Crystal record: Ru3Ga (Fm-3m)

The starting structure is that of Fe3Si (Fm-3m), with Si replaced by Ga and Fe replaced by Ru.

How was it computed?
VASP relaxed the cell in PBEsol, with PBE PAW potentials (Ga_d, Ru_pv), a 500 eV cutoff, Gaussian smearing of 0.1 eV. That geometry also served for r2SCAN (VASP). A copy was also relaxed with the machine-learned potential PET-OMat-S.

Computing times, on virtual CPUs of a shared server
Method | k-points | One run
PBEsol (VASP) | 11×11×11 | 2.2 min on 1 CPU
r2SCAN (VASP) | 11×11×11 | 4.7 min on 1 CPU
PET-OMat-S | n/a | under 1 s on 1 CPU
One run is the wall time to compute the 4-atom cell from scratch, at fixed geometry with those k-points, plus any analysis of its bands, orbitals and charges, which differs between methods.

A machine-learned potential finds that this structure, once disturbed, distorts and gains at least 116 meV per atom. The density of states is a broadened average over interpolated bands, and can be 20% or more from the value at the Fermi level itself. Bulk Ru3Ga was computed with parallel spins. At its relaxed geometry under PBEsol, the lower of two antiparallel starts ends within 15 meV per magnetic atom, so the true order is left open.

Where are the atoms?
The crystal is cubic (Fm-3m). Its primitive cell in fractional coordinates:
a, b, c = 4.26, 4.26, 4.26 Å; α, β, γ = 60°, 60°, 60°
Ga 0 0 0
Ru 0.75 0.75 0.75
Ru 0.25 0.25 0.25
Ru 0.5 0.5 0.5

What does the calculation predict?
Property | Method and value
Formation energy (eV/atom) | PBEsol gives 0.129, PET-OMat-S gives 0.139
Spin moment per atom (μB) | PBEsol gives 0.32, r2SCAN gives 0.61
Volume per atom (Å³) | PBEsol gives 13.66, PET-OMat-S gives 14.19
Bulk modulus (GPa) | PET-OMat-S gives 232
Density of states at E_F (states/eV per atom) | PBEsol gives 0.89, r2SCAN gives 0.91
Highest phonon at Γ (cm⁻¹) | PBEsol gives 213, PET-OMat-S gives 199

It has no band gap in PBEsol, and the states at the Fermi level are mainly Ru d.

What is known of its stability?
At 0 K, PBEsol finds no imaginary vibration at the zone centre, though PET-OMat-S finds it unstable, with imaginary vibration in a supercell of 32 atoms (down to 35i cm⁻¹). In PBEsol it is unstable against its elements.